Crystal record: Ta2OsIr2NiZn2 (C222)

Ta2OsIr2NiZn2 was derived from Ta2FeIr2NiZn2 (P-4m2) by replacing Fe by Os, then rearranging the Os and Ni atoms into a pattern of space group C222.

How was it computed?
Structure relaxed by PBEsol in the program VASP.

Computing times, on virtual CPUs of a shared Intel Xeon server
Method | k-points | One run
PBEsol (VASP) | 5×5×5 | 2.9 min on 12 CPUs
r2SCAN (VASP) | 5×5×5 | 8.5 min on 16 CPUs
One run is the wall time to compute the 24-atom cell from scratch, at fixed geometry with those k-points, plus any analysis of its bands, orbitals and charges, which differs between methods.

The properties listed below are for a state with no moment on Ni. The density of states is a broadened average over interpolated bands, and can be 20% or more from the value at the Fermi level itself. The k-mesh alone can make changes of about 3% in the density of states, so its trend here is hardly resolved.

What does the calculation predict?
Property | PBEsol
Formation energy (eV/atom) | −0.361
Volume per atom (Å³) | 14.30
Density of states within 0.4 eV of E_F (states/eV per atom) | 0.43

It has no band gap in PBEsol. The machine-learned potential SevenNet-l3i5 has no result, as it relaxes the crystal to another structure.

What is known of its stability?
In PBEsol another ordering, of space group C222, lies 4 meV/atom lower.

Where are the atoms?
data_Ta2OsIr2NiZn2
_symmetry_space_group_name_H-M 'C222'
_symmetry_Int_Tables_number 21
_cell_length_a 5.747
_cell_length_b 17.182
_cell_length_c 6.95
_cell_angle_alpha 90
_cell_angle_beta 90
_cell_angle_gamma 90
loop_
_atom_site_label
_atom_site_fract_x
_atom_site_fract_y
_atom_site_fract_z
Os1 0 0.1665 0
Ni1 0 0.5 0
Ni2 0 0.3324 0.5
Os2 0 0 0.5
Zn1 0.259 0.0833 0.2509
Zn2 0.25 0.25 0.7442
Ta1 0.2476 0.0833 0.7493
Ta2 0.25 0.25 0.2457
Ir1 0 0.3344 0
Ir2 0 0 0
Ir3 0 0.1678 0.5
Ir4 0 0.5 0.5